Relaxed structures: NbAl3

In NbAl3, one Al atom in 27 (site 2 of 2) was replaced by Zn, Ga or Pb. All runs used one cell of 36 atoms, in which the atoms and the lattice relaxed.

Zn substituting for Al (site 2 of 2) in NbAl3 (I4/mmm), 1 in 27, relaxed in r2SCAN (VASP):
{"group": "I-4m2", "cell": {"a": 11.467, "c": 8.595}, "sites": [["Al", "2a", 0, 0, 0], ["Al", "2c", 0, 0.5, 0.25], ["Al", "8g", 0.1668, 0.1668, 0.5], ["Al", "8h", 0.1646, 0.3354, 0.75], ["Al", "8h", 0.1671, 0.3329, 0.25], ["Al", "8i", 0, 0.1666, 0.7498], ["Al", "8i", 0, 0.167, 0.2491], ["Al", "8i", 0, 0.335, 0.9966], ["Nb", "2b", 0, 0, 0.5], ["Nb", "8g", 0.1666, 0.1666, 0], ["Nb", "8i", 0, 0.3317, 0.4977], ["Zn", "2d", 0, 0.5, 0.75]]}

Zn substituting for Al (site 2 of 2) in NbAl3 (I4/mmm), 1 in 27, relaxed in PBEsol (GPAW):
{"group": "I-4m2", "cell": {"a": 11.455, "c": 8.593}, "sites": [["Al", "2a", 0, 0, 0], ["Al", "2c", 0, 0.5, 0.25], ["Al", "8g", 0.1668, 0.1668, 0.5], ["Al", "8h", 0.1644, 0.3356, 0.75], ["Al", "8h", 0.1672, 0.3328, 0.25], ["Al", "8i", 0, 0.1665, 0.7497], ["Al", "8i", 0, 0.1671, 0.2491], ["Al", "8i", 0, 0.3351, 0.9964], ["Nb", "2b", 0, 0, 0.5], ["Nb", "8g", 0.1666, 0.1666, 0], ["Nb", "8i", 0, 0.3317, 0.4978], ["Zn", "2d", 0, 0.5, 0.75]]}

Ga substituting for Al (site 2 of 2) in NbAl3 (I4/mmm), 1 in 27, relaxed in r2SCAN (VASP):
{"group": "I-4m2", "cell": {"a": 11.484, "c": 8.57}, "sites": [["Al", "2b", 0, 0, 0.5], ["Al", "2d", 0, 0.5, 0.75], ["Al", "8g", 0.1667, 0.1667, 0], ["Al", "8h", 0.1661, 0.3339, 0.25], ["Al", "8h", 0.1669, 0.3331, 0.75], ["Al", "8i", 0, 0.1666, 0.75], ["Al", "8i", 0, 0.1667, 0.2499], ["Al", "8i", 0, 0.3331, 0.5019], ["Ga", "2c", 0, 0.5, 0.25], ["Nb", "2a", 0, 0, 0], ["Nb", "8g", 0.1667, 0.1667, 0.5], ["Nb", "8i", 0, 0.3332, 0.9996]]}

Ga substituting for Al (site 2 of 2) in NbAl3 (I4/mmm), 1 in 27, relaxed in PBEsol (GPAW):
{"group": "I-4m2", "cell": {"a": 11.475, "c": 8.571}, "sites": [["Al", "2a", 0, 0, 0], ["Al", "2c", 0, 0.5, 0.25], ["Al", "8g", 0.1667, 0.1667, 0.5], ["Al", "8h", 0.1664, 0.3336, 0.75], ["Al", "8h", 0.1668, 0.3332, 0.25], ["Al", "8i", 0, 0.1666, 0.2501], ["Al", "8i", 0, 0.1667, 0.7499], ["Al", "8i", 0, 0.3331, 0.0015], ["Ga", "2d", 0, 0.5, 0.75], ["Nb", "2b", 0, 0, 0.5], ["Nb", "8g", 0.1667, 0.1667, 0], ["Nb", "8i", 0, 0.3333, 0.4997]]}

Pb substituting for Al (site 2 of 2) in NbAl3 (I4/mmm), 1 in 27, relaxed in r2SCAN (VASP):
{"group": "I-4m2", "cell": {"a": 11.558, "c": 8.615}, "sites": [["Al", "2a", 0, 0, 0], ["Al", "2c", 0, 0.5, 0.25], ["Al", "8g", 0.1662, 0.1662, 0.5], ["Al", "8h", 0.1661, 0.3339, 0.25], ["Al", "8h", 0.1722, 0.3278, 0.75], ["Al", "8i", 0, 0.1646, 0.2513], ["Al", "8i", 0, 0.1678, 0.7505], ["Al", "8i", 0, 0.33, 0.0142], ["Nb", "2b", 0, 0, 0.5], ["Nb", "8g", 0.1669, 0.1669, 0], ["Nb", "8i", 0, 0.3317, 0.4965], ["Pb", "2d", 0, 0.5, 0.75]]}

Pb substituting for Al (site 2 of 2) in NbAl3 (I4/mmm), 1 in 27, relaxed in PBEsol (GPAW):
{"group": "I-4m2", "cell": {"a": 11.543, "c": 8.613}, "sites": [["Al", "2a", 0, 0, 0], ["Al", "2c", 0, 0.5, 0.25], ["Al", "8g", 0.1662, 0.1662, 0.5], ["Al", "8h", 0.1659, 0.3341, 0.25], ["Al", "8h", 0.1721, 0.3279, 0.75], ["Al", "8i", 0, 0.1648, 0.2512], ["Al", "8i", 0, 0.1677, 0.7505], ["Al", "8i", 0, 0.3301, 0.0121], ["Nb", "2b", 0, 0, 0.5], ["Nb", "8g", 0.1669, 0.1669, 0], ["Nb", "8i", 0, 0.3318, 0.4967], ["Pb", "2d", 0, 0.5, 0.75]]}
